Crystal record: MgLa3O (Pm-3m)

The starting structure is a calculated one from the Alexandria database (agm002565483).

How was it computed?
Our DFT code relaxed the cell in r2SCAN, with our DFT code's soft PAW datasets, plane waves to 500 eV, Gaussian smearing of 0.1 eV. A copy was also relaxed with the hybrid HSE06 (our DFT code).

Computing times, on virtual CPUs of a shared AMD EPYC server
Method | k-points | One run
r2SCAN (our DFT code) | 7×7×7 | 18 s on 1 CPU
LAK (VASP) | 7×7×7 | not given
HSE06 (our DFT code) | 6×6×6 | 43 s on 2 CPUs
One run is the wall time to compute the 5-atom cell from scratch, at fixed geometry with those k-points, plus any analysis of its bands, orbitals and charges, which differs between methods.

The plasma energy is the unscreened one, from the bands' slopes on the Fermi surface, which was sampled on a fine grid of its own, and not on the k-mesh. It is not the plasmon's energy, which is shifted by transitions between bands. Among metals that have been measured, Drude fits to optical data mostly come within 10% of such values for simple and noble metals. They are up to about 40% lower for transition metals and their compounds, and lower still for strongly correlated ones. The resistivity is only the part that phonons cause in a perfect, ordered crystal, by the Boltzmann equation with harmonic phonons and no thermal expansion. In tests, half of 74 compounds measured 1.1 to 2 times r2SCAN's value, or 1.2 to 2.1 times PBEsol's, in part from their defects. A quarter measured more, carbides often several times as much, and a few about a third less than was computed. Oxides are less sure: in IrO₂, both functionals give only about a quarter of a clean crystal's value. HSE06 tends to make a metal's bands too wide and its moments too large, so a GGA is often nearer to measurement.

Where are the atoms?
The crystal is cubic (Pm-3m). Its primitive cell in POSCAR format:
MgLa3O
1.0
5.1242 0 0
0 5.1242 0
0 0 5.1242
O Mg La
1 1 3
Direct
0.5 0.5 0.5
0 0 0
0 0.5 0.5
0.5 0 0.5
0.5 0.5 0

What does the calculation predict?
Formation energy (eV/atom): r2SCAN gives −1.320, HSE06 gives −1.239
Volume per atom (Å³): r2SCAN gives 26.91, HSE06 gives 26.96
Resistivity from phonons at 300 K (mean over directions), in μΩ cm: r2SCAN gives 26.2
Drude plasma energy (mean over directions), in eV: r2SCAN gives 4.36

It has no band gap in r2SCAN, and the states at the Fermi level are mainly La d. It has none in HSE06 either. LDA in the program GPAW has no result, as it didn't converge within the allowed steps.

What is known of its stability?
At 0 K, r2SCAN finds no imaginary vibration in a supercell of 40 atoms, though the machine-learned potential MACE-MPA-0 finds a vibration that is very soft or unstable.